Computed properties of BeZn5O6 (P31m)

This crystal was built from BeO (P63mc) by replacing 83.3% of the Be by Zn in an ordered pattern.

Method
VASP relaxed the cell in PBE, with PBE PAW potentials (Be, O, Zn), a 520 eV cutoff, Gaussian smearing of 0.02 eV. That geometry also served for mBJ (VASP). A copy was also relaxed with the machine-learned potential MACE-MPA-0.

Computing times, on virtual CPUs of a shared server
Method | k-points | One run
PBE (VASP) | 6×7×7 | 4.4 min on 1 CPU
mBJ (VASP) | 6×7×7 | 5.6 min on 2 CPUs
MACE-MPA-0 | n/a | under 1 s on 1 CPU
One run is the wall time to compute the 12-atom cell from scratch, at fixed geometry with those k-points, plus any analysis of its bands, orbitals and charges, which differs between methods.

Properties
Property | PBE | mBJ | MACE-MPA-0
Band gap (eV) | 1.23 | 2.98 | n/a
Formation energy (eV/atom) | −1.628 | n/a | −1.761
Volume per atom (Å³) | 11.31 | n/a | 11.35
Bulk modulus (GPa) | 139 | n/a | 135

In PBE the gap is direct in this ordered cell; the valence edge is mainly O p and Zn d; the conduction edge is mainly Zn s and O s.

Experiment
The measured band gap is 3.798 eV (Yu et al., 2010; on samples of about this composition whose sites are disordered), while mBJ gives 2.98 eV.

Stability
At 0 K, PBE finds no imaginary vibration at the zone centre. Its PBE energy of mixing from BeO and ZnO in the P63mc structure is +30 meV/atom.

Structure
The crystal is trigonal (P31m). Its primitive cell in extended XYZ format, in Å:
12
Lattice="0 0 5.1505 0 5.5152 0 -4.7763 -2.7576 0" pbc="T T T"
Zn 0 1.923 0.008
Zn -3.257 1.796 0.008
Zn -1.519 4.554 0.008
Zn -3.184 -1.838 2.562
Zn -1.592 0.919 2.562
Be 0 3.677 2.575
O 0 2.07 2.012
O -3.384 1.723 2.012
O -1.392 4.48 2.012
O -3.184 -1.838 4.563
O -1.592 0.919 4.563
O 0 3.677 4.234